Relaxed structures: NiAu2Zn3

In NiAu2Zn3, every Au atom was replaced by Cu, Rh or Ag. Each began in the structure of NiAu2Zn3, and the atoms and the lattice relaxed within its symmetry.

NiAu2Zn3 (P4/mmm), relaxed in optB88-vdW (VASP):
{"group": "P4/mmm", "cell": {"a": 3.06, "c": 9.501}, "sites": [["Au", "2g", 0, 0, 0.3168], ["Ni", "1a", 0, 0, 0], ["Zn", "1d", 0.5, 0.5, 0.5], ["Zn", "2h", 0.5, 0.5, 0.1383]]}

NiAu2Zn3 (P4/mmm), relaxed in BEEF-vdW (VASP):
{"group": "P4/mmm", "cell": {"a": 3.081, "c": 9.629}, "sites": [["Au", "2g", 0, 0, 0.3168], ["Ni", "1a", 0, 0, 0], ["Zn", "1d", 0.5, 0.5, 0.5], ["Zn", "2h", 0.5, 0.5, 0.138]]}

NiAu2Zn3 (P4/mmm), relaxed in r2SCAN+SOC (our DFT code):
{"group": "P4/mmm", "cell": {"a": 3.002, "c": 9.456}, "sites": [["Au", "2g", 0, 0, 0.3169], ["Ni", "1a", 0, 0, 0], ["Zn", "1d", 0.5, 0.5, 0.5], ["Zn", "2h", 0.5, 0.5, 0.1387]]}

NiAu2Zn3 (P4/mmm), relaxed in HSE06 (our DFT code):
{"group": "P4/mmm", "cell": {"a": 3.046, "c": 9.426}, "sites": [["Au", "2g", 0, 0, 0.3169], ["Ni", "1a", 0, 0, 0], ["Zn", "1d", 0.5, 0.5, 0.5], ["Zn", "2h", 0.5, 0.5, 0.1393]]}

NiAu2Zn3 (P4/mmm), relaxed in WC (SIESTA):
{"group": "P4/mmm", "cell": {"a": 3.004, "c": 9.361}, "sites": [["Au", "2g", 0, 0, 0.3184], ["Ni", "1a", 0, 0, 0], ["Zn", "1d", 0.5, 0.5, 0.5], ["Zn", "2h", 0.5, 0.5, 0.1393]]}

NiCu2Zn3 (P4/mmm), relaxed in PBEsol (our DFT code):
{"group": "P4/mmm", "cell": {"a": 2.669, "c": 10.136}, "sites": [["Cu", "2g", 0, 0, 0.3299], ["Ni", "1a", 0, 0, 0], ["Zn", "1d", 0.5, 0.5, 0.5], ["Zn", "2h", 0.5, 0.5, 0.1589]]}

NiCu2Zn3 (P4/mmm), relaxed in optB88-vdW (VASP):
{"group": "P4/mmm", "cell": {"a": 2.719, "c": 10.317}, "sites": [["Cu", "2g", 0, 0, 0.3298], ["Ni", "1a", 0, 0, 0], ["Zn", "1d", 0.5, 0.5, 0.5], ["Zn", "2h", 0.5, 0.5, 0.1578]]}

NiCu2Zn3 (P4/mmm), relaxed in BEEF-vdW (VASP):
{"group": "P4/mmm", "cell": {"a": 2.748, "c": 10.382}, "sites": [["Cu", "2g", 0, 0, 0.3293], ["Ni", "1a", 0, 0, 0], ["Zn", "1d", 0.5, 0.5, 0.5], ["Zn", "2h", 0.5, 0.5, 0.1573]]}

NiCu2Zn3 (P4/mmm), relaxed in r2SCAN+SOC (our DFT code):
{"group": "P4/mmm", "cell": {"a": 2.686, "c": 10.12}, "sites": [["Cu", "2g", 0, 0, 0.3297], ["Ni", "1a", 0, 0, 0], ["Zn", "1d", 0.5, 0.5, 0.5], ["Zn", "2h", 0.5, 0.5, 0.1585]]}

NiCu2Zn3 (P4/mmm), relaxed in HSE06 (our DFT code):
{"group": "P4/mmm", "cell": {"a": 2.705, "c": 10.373}, "sites": [["Cu", "2g", 0, 0, 0.3293], ["Ni", "1a", 0, 0, 0], ["Zn", "1d", 0.5, 0.5, 0.5], ["Zn", "2h", 0.5, 0.5, 0.1556]]}

NiRh2Zn3 (P4/mmm), relaxed in optB88-vdW (VASP):
{"group": "P4/mmm", "cell": {"a": 2.997, "c": 8.819}, "sites": [["Ni", "1a", 0, 0, 0], ["Rh", "2g", 0, 0, 0.3251], ["Zn", "1d", 0.5, 0.5, 0.5], ["Zn", "2h", 0.5, 0.5, 0.1563]]}

NiRh2Zn3 (P4/mmm), relaxed in BEEF-vdW (VASP):
{"group": "P4/mmm", "cell": {"a": 3.019, "c": 8.889}, "sites": [["Ni", "1a", 0, 0, 0], ["Rh", "2g", 0, 0, 0.3254], ["Zn", "1d", 0.5, 0.5, 0.5], ["Zn", "2h", 0.5, 0.5, 0.1568]]}

NiRh2Zn3 (P4/mmm), relaxed in r2SCAN+SOC (our DFT code):
{"group": "P4/mmm", "cell": {"a": 2.96, "c": 8.722}, "sites": [["Ni", "1a", 0, 0, 0], ["Rh", "2g", 0, 0, 0.3251], ["Zn", "1d", 0.5, 0.5, 0.5], ["Zn", "2h", 0.5, 0.5, 0.156]]}

NiRh2Zn3 (P4/mmm), relaxed in HSE06 (our DFT code):
{"group": "P4/mmm", "cell": {"a": 2.973, "c": 8.749}, "sites": [["Ni", "1a", 0, 0, 0], ["Rh", "2g", 0, 0, 0.3256], ["Zn", "1d", 0.5, 0.5, 0.5], ["Zn", "2h", 0.5, 0.5, 0.1581]]}

NiRh2Zn3 (P4/mmm), relaxed in WC (SIESTA):
{"group": "P4/mmm", "cell": {"a": 2.947, "c": 8.735}, "sites": [["Ni", "1a", 0, 0, 0], ["Rh", "2g", 0, 0, 0.3257], ["Zn", "1d", 0.5, 0.5, 0.5], ["Zn", "2h", 0.5, 0.5, 0.1555]]}

NiAg2Zn3 (P4/mmm), relaxed in PBEsol (our DFT code):
{"group": "P4/mmm", "cell": {"a": 2.865, "c": 10.19}, "sites": [["Ag", "2g", 0, 0, 0.3187], ["Ni", "1a", 0, 0, 0], ["Zn", "1d", 0.5, 0.5, 0.5], ["Zn", "2h", 0.5, 0.5, 0.138]]}

NiAg2Zn3 (P4/mmm), relaxed in optB88-vdW (VASP):
{"group": "P4/mmm", "cell": {"a": 2.918, "c": 10.392}, "sites": [["Ag", "2g", 0, 0, 0.3184], ["Ni", "1a", 0, 0, 0], ["Zn", "1d", 0.5, 0.5, 0.5], ["Zn", "2h", 0.5, 0.5, 0.1366]]}

NiAg2Zn3 (P4/mmm), relaxed in BEEF-vdW (VASP):
{"group": "P4/mmm", "cell": {"a": 2.963, "c": 10.455}, "sites": [["Ag", "2g", 0, 0, 0.3172], ["Ni", "1a", 0, 0, 0], ["Zn", "1d", 0.5, 0.5, 0.5], ["Zn", "2h", 0.5, 0.5, 0.135]]}

NiAg2Zn3 (P4/mmm), relaxed in r2SCAN+SOC (our DFT code):
{"group": "P4/mmm", "cell": {"a": 2.876, "c": 10.309}, "sites": [["Ag", "2g", 0, 0, 0.3182], ["Ni", "1a", 0, 0, 0], ["Zn", "1d", 0.5, 0.5, 0.5], ["Zn", "2h", 0.5, 0.5, 0.1364]]}

NiAg2Zn3 (P4/mmm), relaxed in HSE06 (our DFT code):
{"group": "P4/mmm", "cell": {"a": 2.84, "c": 10.913}, "sites": [["Ag", "2g", 0, 0, 0.319], ["Ni", "1a", 0, 0, 0], ["Zn", "1d", 0.5, 0.5, 0.5], ["Zn", "2h", 0.5, 0.5, 0.1357]]}

NiRh2Zn3 (P4/mmm), held on the lattice of NiAu2Zn3, relaxed in r2SCAN (our DFT code):
{"group": "P4/mmm", "cell": {"a": 3.007, "c": 9.464}, "sites": [["Ni", "1a", 0, 0, 0], ["Rh", "2g", 0, 0, 0.3258], ["Zn", "1d", 0.5, 0.5, 0.5], ["Zn", "2h", 0.5, 0.5, 0.1594]]}

NiRh2Zn3 (P4/mmm), held on the lattice of NiAu2Zn3, relaxed in PBEsol (our DFT code):
{"group": "P4/mmm", "cell": {"a": 2.999, "c": 9.36}, "sites": [["Ni", "1a", 0, 0, 0], ["Rh", "2g", 0, 0, 0.3258], ["Zn", "1d", 0.5, 0.5, 0.5], ["Zn", "2h", 0.5, 0.5, 0.1589]]}

NiRh2Zn3 (P4/mmm), held on the lattice of NiAu2Zn3, relaxed in optB88-vdW (VASP):
{"group": "P4/mmm", "cell": {"a": 3.06, "c": 9.501}, "sites": [["Ni", "1a", 0, 0, 0], ["Rh", "2g", 0, 0, 0.3258], ["Zn", "1d", 0.5, 0.5, 0.5], ["Zn", "2h", 0.5, 0.5, 0.1602]]}

NiRh2Zn3 (P4/mmm), held on the lattice of NiAu2Zn3, relaxed in BEEF-vdW (VASP):
{"group": "P4/mmm", "cell": {"a": 3.08, "c": 9.632}, "sites": [["Ni", "1a", 0, 0, 0], ["Rh", "2g", 0, 0, 0.3262], ["Zn", "1d", 0.5, 0.5, 0.5], ["Zn", "2h", 0.5, 0.5, 0.1609]]}

NiRh2Zn3 (P4/mmm), held on the lattice of NiAu2Zn3, relaxed in r2SCAN+SOC (our DFT code):
{"group": "P4/mmm", "cell": {"a": 3.002, "c": 9.457}, "sites": [["Ni", "1a", 0, 0, 0], ["Rh", "2g", 0, 0, 0.3257], ["Zn", "1d", 0.5, 0.5, 0.5], ["Zn", "2h", 0.5, 0.5, 0.1591]]}

NiRh2Zn3 (P4/mmm), held on the lattice of NiAu2Zn3, relaxed in HSE06 (our DFT code):
{"group": "P4/mmm", "cell": {"a": 3.046, "c": 9.422}, "sites": [["Ni", "1a", 0, 0, 0], ["Rh", "2g", 0, 0, 0.3265], ["Zn", "1d", 0.5, 0.5, 0.5], ["Zn", "2h", 0.5, 0.5, 0.1633]]}
